Relaxed structures: Cs2Zn3S4

In Cs2Zn3S4, one Zn atom in 12 (site 2 of 2) was replaced by Al or Ga. All runs used one cell of 36 atoms, in which the atoms and the lattice relaxed.

Cs2Zn3S4 (Ibam), relaxed in r2SCAN+rVV10:
{"group": "Ibam", "cell": {"a": 5.784, "b": 11.266, "c": 13.847}, "sites": [["Cs", "8j", 0.2336, 0.3796, 0.5], ["S", "16k", 0.2213, 0.1329, 0.344], ["Zn", "4a", 0, 0, 0.25], ["Zn", "8g", 0, 0.2744, 0.25]]}

Cs2Zn3S4 (Ibam), relaxed in HSE06:
{"group": "Ibam", "cell": {"a": 5.877, "b": 11.391, "c": 14.093}, "sites": [["Cs", "8j", 0.2354, 0.3788, 0.5], ["S", "16k", 0.2193, 0.134, 0.3423], ["Zn", "4a", 0, 0, 0.25], ["Zn", "8g", 0, 0.2746, 0.25]]}

Al substituting for Zn (site 2 of 2) in Cs2Zn3S4 (Ibam), 1 in 12, relaxed in r2SCAN:
36
Lattice="2.904 5.6919 6.9803 2.904 -5.6919 6.9803 11.683 0 -0.028" pbc="T T T"
S 7.116 -1.512 2.183
S 4.527 1.512 2.178
S 10.386 1.502 2.188
S 1.382 -1.544 2.261
Zn 5.838 0.019 3.443
Al 2.912 -2.661 3.487
Zn 8.754 -2.556 3.473
Zn 11.669 0.019 3.502
Zn 2.912 2.551 3.487
Zn 8.754 2.584 3.473
S 4.443 -1.544 4.712
S 10.391 -1.512 4.762
S 7.121 1.502 4.757
S 12.98 1.512 4.767
Cs 4.247 1.364 6.932
Cs 10.115 1.39 6.941
Cs 7.213 4.327 6.892
Cs 4.481 -4.328 7.022
Cs 10.297 -4.301 6.984
Cs 7.374 -1.375 6.96
Cs 13.198 -1.365 7.034
Cs 13.037 4.317 6.966
S 4.519 -1.52 9.175
S 10.347 -1.494 9.173
S 12.951 1.532 9.156
S 7.061 1.562 9.208
Zn 8.734 -2.577 10.45
Zn 8.783 2.579 10.449
Zn 14.582 -2.577 10.456
Zn 5.816 -0.073 10.467
Zn 11.658 0.009 10.453
Zn 14.533 2.579 10.457
S 12.969 -1.494 11.733
S 10.365 1.532 11.75
S 16.255 1.562 11.697
S 7.114 -1.52 11.759

Al substituting for Zn (site 2 of 2) in Cs2Zn3S4 (Ibam), 1 in 12, relaxed in PBEsol:
36
Lattice="2.8752 5.6337 6.8469 2.8752 -5.6337 6.8469 11.5612 0 -0.0249" pbc="T T T"
S 7.046 -1.495 2.113
S 4.482 1.491 2.112
S 10.277 1.484 2.114
S 1.352 -1.516 2.179
Al 2.883 -2.622 3.42
Zn 8.663 -2.534 3.408
Zn 5.783 0.016 3.382
Zn 11.544 0.016 3.434
Zn 2.883 2.533 3.42
Zn 8.663 2.557 3.408
S 4.413 -1.516 4.662
S 10.281 -1.495 4.703
S 7.05 1.484 4.701
S 12.845 1.491 4.704
Cs 7.305 -1.367 6.833
Cs 4.201 1.352 6.798
Cs 10.011 1.378 6.809
Cs 7.144 4.282 6.76
Cs 12.897 4.266 6.83
Cs 4.44 -4.282 6.89
Cs 10.191 -4.256 6.853
Cs 13.058 -1.351 6.902
S 4.475 -1.499 8.967
S 10.242 -1.48 8.972
S 6.996 1.54 9.001
S 12.816 1.511 8.952
Zn 8.644 -2.554 10.255
Zn 14.433 -2.554 10.254
Zn 5.758 -0.064 10.267
Zn 11.539 0.007 10.255
Zn 8.694 2.554 10.253
Zn 14.384 2.554 10.256
S 12.835 -1.48 11.538
S 16.081 1.54 11.509
S 7.041 -1.499 11.567
S 10.261 1.511 11.557

Al substituting for Zn (site 2 of 2) in Cs2Zn3S4 (Ibam), 1 in 12, relaxed in r2SCAN+rVV10:
36
Lattice="2.8854 5.6571 6.8924 2.8854 -5.6571 6.8924 11.5953 0 -0.0223" pbc="T T T"
S 7.073 -1.495 2.137
S 4.491 1.496 2.132
S 10.302 1.488 2.143
S 1.374 -1.526 2.212
Al 2.892 -2.645 3.443
Zn 8.69 -2.541 3.432
Zn 5.797 0.018 3.405
Zn 2.892 2.534 3.443
Zn 8.69 2.571 3.432
Zn 11.583 0.018 3.459
S 4.41 -1.526 4.675
S 10.306 -1.495 4.728
S 7.077 1.488 4.721
S 12.889 1.496 4.732
Cs 7.159 4.304 6.813
Cs 4.454 -4.307 6.928
Cs 10.23 -4.276 6.896
Cs 7.322 -1.362 6.875
Cs 13.106 -1.354 6.944
Cs 4.216 1.35 6.851
Cs 10.035 1.381 6.861
Cs 12.943 4.295 6.882
S 4.484 -1.507 9.038
S 10.267 -1.478 9.04
S 12.864 1.516 9.023
S 7.021 1.545 9.075
Zn 8.673 -2.563 10.322
Zn 14.477 -2.563 10.328
Zn 5.778 -0.075 10.336
Zn 11.575 0.009 10.325
Zn 8.725 2.564 10.318
Zn 14.426 2.564 10.331
S 7.071 -1.507 11.634
S 12.883 -1.478 11.609
S 10.286 1.516 11.626
S 16.129 1.545 11.574

Al substituting for Zn (site 2 of 2) in Cs2Zn3S4 (Ibam), 1 in 12, relaxed in HSE06:
36
Lattice="2.9255 5.7227 7.0571 2.9255 -5.7227 7.0571 11.7829 0 -0.0338" pbc="T T T"
S 7.162 -1.535 2.209
S 4.572 1.534 2.204
S 10.489 1.512 2.212
S 1.394 -1.559 2.295
Al 2.936 -2.663 3.524
Zn 8.827 -2.566 3.507
Zn 5.883 0.017 3.469
Zn 11.771 0.017 3.546
Zn 2.936 2.568 3.524
Zn 8.827 2.58 3.507
S 4.477 -1.559 4.754
S 10.492 -1.535 4.806
S 7.165 1.512 4.803
S 13.082 1.534 4.811
Cs 7.436 -1.39 7.037
Cs 4.28 1.379 7.001
Cs 10.211 1.4 7.008
Cs 7.282 4.346 6.955
Cs 13.143 4.333 7.035
Cs 4.517 -4.344 7.105
Cs 10.368 -4.323 7.064
Cs 13.297 -1.377 7.117
S 4.562 -1.535 9.278
S 10.446 -1.522 9.277
S 13.046 1.549 9.259
S 7.094 1.596 9.313
Zn 8.804 -2.586 10.566
Zn 14.701 -2.586 10.563
Zn 5.861 -0.068 10.581
Zn 11.753 0.006 10.565
Zn 8.848 2.588 10.565
Zn 14.657 2.588 10.564
S 16.411 1.596 11.816
S 7.16 -1.535 11.885
S 13.059 -1.522 11.852
S 10.459 1.549 11.87

Ga substituting for Zn (site 2 of 2) in Cs2Zn3S4 (Ibam), 1 in 12, spin-polarized, relaxed in r2SCAN:
36
Lattice="2.9985 5.6571 7.0439 2.9985 -5.6571 7.0439 11.7982 0 0.0824" pbc="T T T"
S 1.098 -1.531 2.035
S 7.235 -1.52 2.283
S 4.653 1.458 2.317
S 10.491 1.542 2.258
Ga 2.974 -2.377 3.532
Zn 11.749 -0.013 3.518
Zn 2.974 2.53 3.532
Zn 8.873 -2.564 3.573
Zn 5.997 -0.013 3.629
Zn 8.873 2.57 3.573
S 13.094 1.458 4.83
S 10.512 -1.52 4.864
S 7.255 1.542 4.889
S 4.85 -1.531 5.029
Cs 4.391 1.344 7.034
Cs 13.153 4.276 7.03
Cs 4.556 -4.313 7.075
Cs 10.459 -4.288 7.103
Cs 13.405 -1.352 7.099
Cs 10.285 1.369 7.087
Cs 7.339 4.305 7.092
Cs 7.592 -1.381 7.161
S 4.694 -1.516 9.283
S 10.56 -1.509 9.326
S 13.137 1.487 9.305
S 7.288 1.559 9.357
Zn 8.926 -2.562 10.621
Zn 14.817 -2.562 10.613
Zn 5.973 0.002 10.576
Zn 11.872 -0.013 10.617
Zn 14.772 2.549 10.573
Zn 8.971 2.549 10.662
S 7.251 -1.516 11.87
S 13.184 -1.509 11.909
S 10.606 1.487 11.93
S 16.456 1.559 11.878

Ga substituting for Zn (site 2 of 2) in Cs2Zn3S4 (Ibam), 1 in 12, spin-polarized, relaxed in PBEsol:
36
Lattice="2.963 5.61 6.9008 2.963 -5.61 6.9008 11.6655 0 0.0779" pbc="T T T"
S 1.099 -1.507 1.977
S 7.151 -1.504 2.204
S 4.598 1.446 2.234
S 10.373 1.527 2.181
Zn 8.772 -2.546 3.499
Ga 2.94 -2.366 3.46
Zn 5.929 -0.007 3.546
Zn 11.616 -0.007 3.452
Zn 2.94 2.515 3.46
Zn 8.772 2.556 3.499
S 10.394 -1.504 4.794
S 12.947 1.446 4.764
S 7.172 1.527 4.817
S 4.781 -1.507 4.944
Cs 4.502 -4.275 6.928
Cs 4.341 1.335 6.893
Cs 10.167 1.359 6.942
Cs 13.001 4.238 6.888
Cs 7.257 4.267 6.946
Cs 10.341 -4.251 6.957
Cs 7.507 -1.372 7.011
Cs 13.251 -1.343 6.953
S 4.639 -1.503 9.061
S 10.438 -1.493 9.104
S 7.216 1.522 9.125
S 12.99 1.476 9.084
Zn 8.822 -2.542 10.404
Zn 14.649 -2.542 10.396
Zn 5.903 0.003 10.361
Zn 11.736 -0.011 10.4
Zn 8.862 2.53 10.436
Zn 14.609 2.53 10.363
S 7.166 -1.503 11.661
S 13.033 -1.493 11.696
S 10.481 1.476 11.715
S 16.255 1.522 11.675

Ga substituting for Zn (site 2 of 2) in Cs2Zn3S4 (Ibam), 1 in 12, spin-polarized, relaxed in r2SCAN+rVV10:
36
Lattice="2.9739 5.6174 6.9621 2.9739 -5.6174 6.9621 11.7004 0 0.082" pbc="T T T"
S 1.093 -1.519 1.989
S 7.178 -1.503 2.234
S 10.399 1.521 2.21
S 4.607 1.441 2.268
Zn 8.8 -2.544 3.532
Ga 2.95 -2.346 3.491
Zn 11.655 -0.014 3.479
Zn 2.95 2.517 3.491
Zn 8.8 2.549 3.532
Zn 5.944 -0.014 3.585
S 10.421 -1.503 4.831
S 12.993 1.441 4.796
S 7.2 1.521 4.855
S 4.806 -1.519 4.994
Cs 4.346 1.331 6.95
Cs 13.035 4.252 6.945
Cs 4.527 -4.287 6.995
Cs 10.377 -4.261 7.019
Cs 13.302 -1.34 7.019
Cs 10.197 1.357 7.007
Cs 7.271 4.277 7.008
Cs 7.538 -1.365 7.082
S 4.649 -1.497 9.154
S 10.468 -1.495 9.198
S 7.227 1.547 9.223
S 13.035 1.472 9.177
Zn 8.853 -2.547 10.5
Zn 14.694 -2.547 10.489
Zn 5.923 0.007 10.453
Zn 11.774 -0.013 10.494
Zn 8.894 2.527 10.535
Zn 14.653 2.527 10.453
S 7.198 -1.497 11.753
S 13.079 -1.495 11.791
S 10.513 1.472 11.812
S 16.32 1.547 11.766

Ga substituting for Zn (site 2 of 2) in Cs2Zn3S4 (Ibam), 1 in 12, spin-polarized, relaxed in HSE06:
36
Lattice="3.0217 5.6785 7.0904 3.0217 -5.6785 7.0904 11.8874 0 0.084" pbc="T T T"
S 1.113 -1.541 2.056
S 7.283 -1.533 2.303
S 4.695 1.472 2.333
S 10.58 1.557 2.277
Zn 11.841 -0.011 3.542
Zn 8.94 -2.573 3.598
Ga 2.997 -2.391 3.556
Zn 2.997 2.536 3.556
Zn 8.94 2.577 3.598
Zn 6.04 -0.011 3.653
S 10.598 -1.533 4.892
S 13.186 1.472 4.863
S 7.301 1.557 4.919
S 4.881 -1.541 5.056
Cs 4.581 -4.328 7.123
Cs 13.496 -1.358 7.142
Cs 4.435 1.351 7.078
Cs 10.369 1.379 7.135
Cs 7.407 4.32 7.144
Cs 13.269 4.284 7.088
Cs 10.534 -4.3 7.151
Cs 7.634 -1.395 7.198
S 4.739 -1.528 9.346
S 10.647 -1.522 9.389
S 13.233 1.497 9.37
S 7.336 1.573 9.421
Zn 6.019 0.001 10.646
Zn 14.888 2.557 10.642
Zn 8.993 -2.565 10.69
Zn 14.931 -2.565 10.686
Zn 11.962 -0.014 10.688
Zn 9.037 2.557 10.734
S 7.298 -1.528 11.946
S 13.277 -1.522 11.988
S 10.691 1.497 12.006
S 16.589 1.573 11.955
